Relaxed structures: MgFePd6

In MgFePd6, one Mg atom in 4 was replaced by Ag, Cd or In. All runs used one cell of 32 atoms, in which the atoms and the lattice relaxed.

MgFePd6 (P4/mmm), spin-polarized, relaxed in r2SCAN:
{"group": "P4/mmm", "cell": {"a": 3.899, "c": 7.775}, "sites": [["Fe", "1b", 0, 0, 0.5], ["Mg", "1a", 0, 0, 0], ["Pd", "1c", 0.5, 0.5, 0], ["Pd", "1d", 0.5, 0.5, 0.5], ["Pd", "4i", 0, 0.5, 0.2581]]}

MgFePd6 (P4/mmm), spin-polarized, relaxed in HSE06:
{"group": "P4/mmm", "cell": {"a": 3.912, "c": 7.78}, "sites": [["Fe", "1b", 0, 0, 0.5], ["Mg", "1a", 0, 0, 0], ["Pd", "1c", 0.5, 0.5, 0], ["Pd", "1d", 0.5, 0.5, 0.5], ["Pd", "4i", 0, 0.5, 0.2581]]}

Ag substituting for Mg in MgFePd6 (P4/mmm), 1 in 4, spin-polarized, relaxed in PBEsol:
{"group": "I4/mmm", "cell": {"a": 7.739, "c": 15.428}, "sites": [["Ag", "2a", 0, 0, 0], ["Fe", "4d", 0, 0.5, 0.25], ["Fe", "4e", 0, 0, 0.2501], ["Mg", "2b", 0, 0, 0.5], ["Mg", "4c", 0, 0.5, 0], ["Pd", "8f", 0.25, 0.25, 0.25], ["Pd", "8h", 0.2487, 0.2487, 0.5], ["Pd", "16n", 0, 0.2496, 0.3707], ["Pd", "16n", 0, 0.2512, 0.1297]]}

Ag substituting for Mg in MgFePd6 (P4/mmm), 1 in 4, spin-polarized, relaxed in r2SCAN:
{"group": "I4/mmm", "cell": {"a": 7.811, "c": 15.539}, "sites": [["Ag", "2a", 0, 0, 0], ["Fe", "4d", 0, 0.5, 0.25], ["Fe", "4e", 0, 0, 0.25], ["Mg", "2b", 0, 0, 0.5], ["Mg", "4c", 0, 0.5, 0], ["Pd", "8f", 0.25, 0.25, 0.25], ["Pd", "8h", 0.2483, 0.2483, 0.5], ["Pd", "16n", 0, 0.2494, 0.3708], ["Pd", "16n", 0, 0.2517, 0.1298]]}

Ag substituting for Mg in MgFePd6 (P4/mmm), 1 in 4, spin-polarized, relaxed in HSE06:
{"group": "I4/mmm", "cell": {"a": 7.831, "c": 15.586}, "sites": [["Ag", "2a", 0, 0, 0], ["Fe", "4d", 0, 0.5, 0.25], ["Fe", "4e", 0, 0, 0.2492], ["Mg", "2b", 0, 0, 0.5], ["Mg", "4c", 0, 0.5, 0], ["Pd", "8f", 0.25, 0.25, 0.25], ["Pd", "8h", 0.2479, 0.2479, 0.5], ["Pd", "16n", 0, 0.2492, 0.3709], ["Pd", "16n", 0, 0.2528, 0.13]]}

Cd substituting for Mg in MgFePd6 (P4/mmm), 1 in 4, spin-polarized, relaxed in PBEsol:
{"group": "I4/mmm", "cell": {"a": 7.744, "c": 15.469}, "sites": [["Cd", "2a", 0, 0, 0], ["Fe", "4d", 0, 0.5, 0.25], ["Fe", "4e", 0, 0, 0.2502], ["Mg", "2b", 0, 0, 0.5], ["Mg", "4c", 0, 0.5, 0], ["Pd", "8f", 0.25, 0.25, 0.25], ["Pd", "8h", 0.2476, 0.2476, 0.5], ["Pd", "16n", 0, 0.2495, 0.3703], ["Pd", "16n", 0, 0.2517, 0.13]]}

Cd substituting for Mg in MgFePd6 (P4/mmm), 1 in 4, spin-polarized, relaxed in r2SCAN:
{"group": "I4/mmm", "cell": {"a": 7.819, "c": 15.561}, "sites": [["Cd", "2a", 0, 0, 0], ["Fe", "4d", 0, 0.5, 0.25], ["Fe", "4e", 0, 0, 0.2502], ["Mg", "2b", 0, 0, 0.5], ["Mg", "4c", 0, 0.5, 0], ["Pd", "8f", 0.25, 0.25, 0.25], ["Pd", "8h", 0.2473, 0.2473, 0.5], ["Pd", "16n", 0, 0.2494, 0.3705], ["Pd", "16n", 0, 0.252, 0.1299]]}

Cd substituting for Mg in MgFePd6 (P4/mmm), 1 in 4, spin-polarized, relaxed in HSE06:
{"group": "I4/mmm", "cell": {"a": 7.844, "c": 15.581}, "sites": [["Cd", "2a", 0, 0, 0], ["Fe", "4d", 0, 0.5, 0.25], ["Fe", "4e", 0, 0, 0.2496], ["Mg", "2b", 0, 0, 0.5], ["Mg", "4c", 0, 0.5, 0], ["Pd", "8f", 0.25, 0.25, 0.25], ["Pd", "8h", 0.2468, 0.2468, 0.5], ["Pd", "16n", 0, 0.2492, 0.3705], ["Pd", "16n", 0, 0.2528, 0.13]]}

In substituting for Mg in MgFePd6 (P4/mmm), 1 in 4, spin-polarized, relaxed in PBEsol:
{"group": "I4/mmm", "cell": {"a": 7.742, "c": 15.499}, "sites": [["Fe", "4d", 0, 0.5, 0.25], ["Fe", "4e", 0, 0, 0.2509], ["In", "2a", 0, 0, 0], ["Mg", "2b", 0, 0, 0.5], ["Mg", "4c", 0, 0.5, 0], ["Pd", "8f", 0.25, 0.25, 0.25], ["Pd", "8h", 0.2481, 0.2481, 0.5], ["Pd", "16n", 0, 0.2496, 0.3702], ["Pd", "16n", 0, 0.2513, 0.1299]]}

In substituting for Mg in MgFePd6 (P4/mmm), 1 in 4, spin-polarized, relaxed in r2SCAN:
{"group": "I4/mmm", "cell": {"a": 7.81, "c": 15.61}, "sites": [["Fe", "4d", 0, 0.5, 0.25], ["Fe", "4e", 0, 0, 0.251], ["In", "2a", 0, 0, 0], ["Mg", "2b", 0, 0, 0.5], ["Mg", "4c", 0, 0.5, 0], ["Pd", "8f", 0.25, 0.25, 0.25], ["Pd", "8h", 0.248, 0.248, 0.5], ["Pd", "16n", 0, 0.2496, 0.3704], ["Pd", "16n", 0, 0.2514, 0.1297]]}

In substituting for Mg in MgFePd6 (P4/mmm), 1 in 4, spin-polarized, relaxed in HSE06:
{"group": "I4/mmm", "cell": {"a": 7.838, "c": 15.608}, "sites": [["Fe", "4d", 0, 0.5, 0.25], ["Fe", "4e", 0, 0, 0.251], ["In", "2a", 0, 0, 0], ["Mg", "2b", 0, 0, 0.5], ["Mg", "4c", 0, 0.5, 0], ["Pd", "8f", 0.25, 0.25, 0.25], ["Pd", "8h", 0.2481, 0.2481, 0.5], ["Pd", "16n", 0, 0.25, 0.3703], ["Pd", "16n", 0, 0.2516, 0.1297]]}
